Computed properties of RbKS (F-43m)

The starting structure is a calculated one from the Open Quantum Materials Database.

How was it computed?
PBEsol: plane-wave DFT (Quantum ESPRESSO), gave the structure
HSE06: hybrid DFT (Quantum ESPRESSO), at the PBEsol geometry
PET-MAD-S 1.6: machine-learned potential, relaxed for itself
r2SCAN: meta-GGA DFT (GPAW), relaxed for itself

Computing times, on virtual CPUs of a shared Intel Xeon server
Method | k-points | One run
PBEsol (Quantum ESPRESSO) | 7×7×7 | 92 s on 1 CPU
r2SCAN (GPAW) | 7×7×7 | not given
HLE17 (VASP) | 7×7×7 | not given
DD-RSH-CAM (VASP) | 4×4×4 | not given
HSE06 (Quantum ESPRESSO) | 4×4×4 | 8.3 min on 2 CPUs
RPA@r2SCAN (VASP) | n/a | not given
HSE06+BSE (VASP) | 8×8×8 | not given
PET-MAD-S 1.6 | n/a | under 1 s on 1 CPU
One run is the wall time to compute the 3-atom cell from scratch, at fixed geometry with those k-points, plus any analysis of its bands, orbitals and charges, which differs between methods. One run of DD-RSH-CAM (VASP) leaves out the run for its permittivity. The time of a method with +BSE in its name includes its semilocal bands and screening, but not the run whose gap it borrows. The RPA's time for a cell covers about twenty starts of its program, on the primitive cell and several k-meshes, which count as one run.

The formation energy's elemental references include the S8 molecule.

Where are the atoms?
The crystal is cubic, F-43m (No. 216), with a = 7.504 Å. Its sites are S 4c (1/4, 1/4, 1/4); K 4b (0, 0, 1/2); Rb 4a (0, 0, 0).

What does the calculation predict?
Property | PBEsol | HSE06 | PET-MAD-S 1.6 | r2SCAN
Band gap (eV) | 2.15 | 3.13 | n/a | 2.53
Formation energy (eV/atom) | −1.056 | n/a | −1.260 | −1.244
Volume per atom (Å³) | 35.21 | n/a | 36.37 | 36.44
Mean static permittivity | 6.3 | n/a | n/a | n/a
Bulk modulus (GPa) | 19 | n/a | 19 | 19
Harmonic-mean electron mass (m_e) | 0.345 | n/a | n/a | 0.367
Mean electronic permittivity | 3.22 | n/a | n/a | n/a
Shear modulus (GPa) | 8 | n/a | 8 | 8
Debye temperature from elasticity (K) | 188 | n/a | 185 | 187
Highest TO phonon at Γ (cm⁻¹) | 155 | n/a | 156 | 158

In PBEsol the gap is indirect; the valence edge is mainly S p. The hybrid DD-RSH-CAM in the program VASP disagrees on the band gap, giving 4.44 eV. Excitons were added by the Bethe-Salpeter equation (HSE06+BSE, in VASP), on r2SCAN bands moved rigidly to the gap of HSE06. In tests, such excitons' binding energies lay 10 to 90% above those of published calculations. The ions are held still. In a polar crystal their screening weakens the real binding, at times severalfold if it is well under 1 eV. The equation's k-mesh and limited bands can put its refractive index 5% off, or 10% near the absorption edge. HSE06's gap is often 1 to 3 eV too narrow in a wide-gap crystal, and about 1 eV in a thin film, which puts the excitons too low by as much, and an index up to 15% too high. In HSE06+BSE, the lowest direct exciton's binding energy is 0.69 eV, the lowest bright exciton's energy is 2.78 eV and the mean refractive index at 589 nm is 2.19. The binding energy counts from the smallest direct gap, and that exciton is bright.

What is known of its stability?
At 0 K, PBEsol finds no imaginary vibration at the zone centre. The RPA's numerical error is about 5 meV per atom in a crystal with a clear gap and 15 in one without, or at times three times that, so it doesn't resolve smaller differences. In RPA@r2SCAN (VASP), at the PBEsol geometry and so with some strain energy, this crystal's formation energy from the elements is −1.292 eV/atom.